Relaxed structures: WReS3Te

Sheets with different numbers of (001) layers were taken from layered WReS3Te, stacked as in the bulk. Indices refer to the conventional cell of the ordered crystal (P21/m). Each sheet stands free in vacuum, and its atoms and in-plane lattice relaxed.

A sheet of WReS3Te (P21/m), 1 layer, relaxed in r2SCAN+rVV10:
6
Lattice="3.1884 0 0 0 5.6908 0 0 0 16.5771" pbc="T T F"
Te 2.391 0.755 6.549
S 0.797 3.579 6.834
W 2.391 2.783 8.443
Re 0.797 5.301 8.443
S 2.391 0.744 9.825
S 0.797 3.566 10.063

A sheet of WReS3Te (P21/m), 1 layer, relaxed in rVV10:
6
Lattice="3.2337 0 0 0 5.7658 0 0 0 16.5771" pbc="T T F"
Te 2.425 0.766 6.507
S 0.808 3.627 6.812
W 2.425 2.819 8.447
Re 0.808 5.371 8.45
S 2.425 0.756 9.849
S 0.808 3.61 10.093

A sheet of WReS3Te (P21/m), 2 layers, relaxed in r2SCAN+rVV10:
12
Lattice="3.1947 0 0 0 5.6899 0 0 0 23.0137" pbc="T T F"
Te 2.396 0.758 6.547
S 0.799 3.584 6.829
W 2.396 2.784 8.434
Re 0.799 5.306 8.435
S 2.396 0.745 9.823
S 0.799 3.57 10.048
S 2.396 2.547 12.965
S 0.799 5.372 13.191
Re 2.396 0.811 14.579
W 0.799 3.333 14.579
S 2.396 2.533 16.185
Te 0.799 5.359 16.467

A sheet of WReS3Te (P21/m), 2 layers, relaxed in rVV10:
12
Lattice="3.2413 0 0 0 5.7642 0 0 0 23.0137" pbc="T T F"
Te 2.431 0.758 6.503
S 0.81 3.619 6.807
W 2.431 2.807 8.436
Re 0.81 5.367 8.441
S 2.431 0.744 9.849
S 0.81 3.601 10.075
S 2.431 2.595 12.939
S 0.81 5.452 13.165
Re 2.431 0.83 14.573
W 0.81 3.39 14.577
S 2.431 2.578 16.206
Te 0.81 5.439 16.511

A sheet of WReS3Te (P21/m), 3 layers, relaxed in r2SCAN+rVV10:
18
Lattice="3.197 0 0 0 5.6824 0 0 0 29.7856" pbc="T T F"
Te 2.398 0.77 6.55
S 0.799 3.59 6.835
W 2.398 2.793 8.44
Re 0.799 5.312 8.441
S 2.398 0.757 9.829
S 0.799 3.578 10.054
S 2.398 2.585 12.97
S 0.799 5.409 13.184
Re 2.398 0.841 14.574
W 0.799 3.378 14.579
S 2.398 2.569 16.179
Te 0.799 5.392 16.474
Te 2.398 1.128 19.751
S 0.799 3.948 20.042
W 2.398 3.147 21.647
Re 0.799 5.672 21.649
S 2.398 1.113 23.032
S 0.799 3.933 23.262

A sheet of WReS3Te (P21/m), 3 layers, relaxed in rVV10:
18
Lattice="3.245 0 0 0 5.7576 0 0 0 29.7856" pbc="T T F"
Te 2.434 0.775 6.5
S 0.811 3.632 6.805
W 2.434 2.823 8.435
Re 0.811 5.379 8.439
S 2.434 0.762 9.845
S 0.811 3.615 10.074
S 2.434 2.586 12.938
S 0.811 5.444 13.152
Re 2.434 0.812 14.563
W 0.811 3.389 14.571
S 2.434 2.566 16.193
Te 0.811 5.424 16.513
Te 2.434 1.189 19.721
S 0.811 4.043 20.036
Re 0.811 0.035 21.669
W 2.434 3.23 21.664
S 2.434 1.171 23.071
S 0.811 4.025 23.304
